Relaxed structures: FePTe

In FePTe, a fraction x of the P atoms was replaced by As. Every composition used one cell of 12 atoms with 4 of these sites, and the atoms and the lattice relaxed.

FePTe (P21/c), relaxed in N12 (VASP):
{"group": "P2_1/c", "cell": {"a": 5.914, "b": 5.83, "c": 5.94, "beta": 114.25}, "sites": [["Fe", "4e", 0.2931, 0.0152, 0.2955], ["P", "4e", 0.3574, 0.1498, 0.6625], ["Te", "4e", 0.158, 0.6248, 0.361]]}

FePTe (P21/c), relaxed in HSEsol (our DFT code):
{"group": "P2_1/c", "cell": {"a": 5.941, "b": 5.872, "c": 5.938, "beta": 113.75}, "sites": [["Fe", "4e", 0.2942, 0.0158, 0.2963], ["P", "4e", 0.3596, 0.1445, 0.664], ["Te", "4e", 0.1578, 0.6238, 0.3609]]}

Fe4AsP3Te4 (P1), relaxed in PBEsol (our DFT code):
12
Lattice="6.025 -0.0194 -0.1481 -0.0187 5.9182 0.0182 -2.3186 0.0244 5.5794" pbc="T T T"
Te 4.772 0.733 0.646
P 1.796 2.074 0.855
Fe 3.772 3.052 1.041
Fe 1.11 0.084 1.566
P 3.062 5.024 1.805
Te 0.093 3.713 2.012
Te 3.592 2.214 3.442
As 0.612 0.9 3.646
Fe 2.639 5.797 3.835
Fe -0.104 2.929 4.433
P 1.891 3.857 4.596
Te -1.11 5.161 4.821

Fe4AsP3Te4 (P1), relaxed in r2SCAN (our DFT code):
12
Lattice="6.0867 -0.0178 -0.1229 -0.017 5.9815 0.0182 -2.3179 0.0238 5.6248" pbc="T T T"
Te 4.816 0.732 0.68
P 1.82 2.12 0.873
Fe 3.809 3.089 1.07
Fe 1.133 0.088 1.584
P 3.102 5.102 1.834
Te 0.11 3.744 2.024
Te 3.64 2.248 3.5
As 0.639 0.891 3.687
Fe 2.68 5.855 3.889
Fe -0.077 2.956 4.474
P 1.932 3.875 4.648
Te -1.091 5.226 4.857

Fe2AsPTe2 (P-1), relaxed in PBEsol (our DFT code):
{"group": "P-1", "cell": {"a": 5.958, "b": 6.066, "c": 6.093, "alpha": 65.82, "beta": 89.1, "gamma": 89.28}, "sites": [["As", "2i", 0.3487, 0.3554, 0.8372], ["Fe", "2i", 0.0076, 0.2916, 0.6992], ["Fe", "2i", 0.4816, 0.2885, 0.2114], ["P", "2i", 0.1499, 0.3622, 0.3393], ["Te", "2i", 0.1263, 0.842, 0.8633], ["Te", "2i", 0.369, 0.8497, 0.3664]]}

Fe2AsPTe2 (P-1), relaxed in r2SCAN (our DFT code):
{"group": "P-1", "cell": {"a": 6.022, "b": 6.126, "c": 6.134, "alpha": 66.26, "beta": 89.14, "gamma": 89.35}, "sites": [["As", "2i", 0.352, 0.3561, 0.837], ["Fe", "2i", 0.0085, 0.293, 0.6997], ["Fe", "2i", 0.481, 0.2888, 0.2122], ["P", "2i", 0.1461, 0.3621, 0.3391], ["Te", "2i", 0.1248, 0.8417, 0.8616], ["Te", "2i", 0.3709, 0.8486, 0.365]]}

Fe2AsPTe2 (P-1), relaxed in N12 (VASP):
{"group": "P-1", "cell": {"a": 5.911, "b": 5.999, "c": 6.035, "alpha": 65.29, "beta": 89.28, "gamma": 89.32}, "sites": [["As", "2i", 0.3477, 0.3538, 0.837], ["Fe", "2i", 0.0068, 0.2901, 0.7003], ["Fe", "2i", 0.4834, 0.2882, 0.2111], ["P", "2i", 0.1494, 0.359, 0.3381], ["Te", "2i", 0.1252, 0.8403, 0.8627], ["Te", "2i", 0.3703, 0.8482, 0.3651]]}

Fe2AsPTe2 (P-1), relaxed in r2SCAN+rVV10 (our DFT code):
{"group": "P-1", "cell": {"a": 6.003, "b": 6.104, "c": 6.114, "alpha": 66.16, "beta": 89.15, "gamma": 89.35}, "sites": [["As", "2i", 0.3517, 0.3557, 0.8368], ["Fe", "2i", 0.0083, 0.2925, 0.6998], ["Fe", "2i", 0.4812, 0.2886, 0.2121], ["P", "2i", 0.1463, 0.3617, 0.3388], ["Te", "2i", 0.1251, 0.8418, 0.8618], ["Te", "2i", 0.3706, 0.8487, 0.3651]]}

Fe2AsPTe2 (P-1), relaxed in HSEsol (our DFT code):
{"group": "P-1", "cell": {"a": 5.954, "b": 6.019, "c": 6.036, "alpha": 65.81, "beta": 89.26, "gamma": 89.43}, "sites": [["As", "2i", 0.3528, 0.3549, 0.8353], ["Fe", "2i", 0.0079, 0.2917, 0.6996], ["Fe", "2i", 0.4828, 0.2882, 0.2108], ["P", "2i", 0.1437, 0.3602, 0.3369], ["Te", "2i", 0.1237, 0.8403, 0.8621], ["Te", "2i", 0.3719, 0.847, 0.3655]]}

Fe4As3PTe4 (P1), relaxed in PBEsol (our DFT code):
12
Lattice="6.102 -0.0188 -0.1774 -0.0181 5.9984 0.0176 -2.3734 0.0237 5.6618" pbc="T T T"
Te 4.861 0.773 0.604
P 1.812 2.09 0.853
Fe 3.818 3.017 1.057
Fe 1.071 0.115 1.584
As 3.115 5.091 1.809
Te 0.08 3.762 2.044
Te 3.652 2.216 3.442
As 0.598 0.919 3.691
Fe 2.664 5.952 3.894
Fe -0.175 2.942 4.498
As 1.914 3.908 4.641
Te -1.146 5.235 4.896

Fe4As3PTe4 (P1), relaxed in r2SCAN (our DFT code):
12
Lattice="6.1638 -0.017 -0.1517 -0.0162 6.063 0.0174 -2.3722 0.0228 5.7089" pbc="T T T"
Te 4.904 0.771 0.641
P 1.833 2.139 0.871
Fe 3.855 3.055 1.088
Fe 1.094 0.121 1.601
As 3.153 5.167 1.841
Te 0.1 3.791 2.055
Te 3.7 2.25 3.503
As 0.624 0.908 3.732
Fe 2.706 6.012 3.95
Fe -0.147 2.967 4.538
As 1.955 3.93 4.696
Te -1.125 5.302 4.931

FeAsTe (P21/c), relaxed in N12 (VASP):
{"group": "P2_1/c", "cell": {"a": 6.082, "b": 5.99, "c": 6.128, "beta": 115.19}, "sites": [["As", "4e", 0.3552, 0.1523, 0.6625], ["Fe", "4e", 0.2845, 0.0073, 0.2931], ["Te", "4e", 0.1538, 0.6292, 0.3663]]}

FeAsTe (P21/c), relaxed in r2SCAN+rVV10 (our DFT code):
{"group": "P2_1/c", "cell": {"a": 6.177, "b": 6.081, "c": 6.205, "beta": 114.24}, "sites": [["As", "4e", 0.3566, 0.148, 0.6627], ["Fe", "4e", 0.2851, 0.0092, 0.2923], ["Te", "4e", 0.1535, 0.6288, 0.3659]]}

FeAsTe (P21/c), relaxed in HSEsol (our DFT code):
{"group": "P2_1/c", "cell": {"a": 6.093, "b": 6.038, "c": 6.125, "beta": 114.58}, "sites": [["As", "4e", 0.3554, 0.1466, 0.6641], ["Fe", "4e", 0.2851, 0.0085, 0.2932], ["Te", "4e", 0.1552, 0.6271, 0.3661]]}
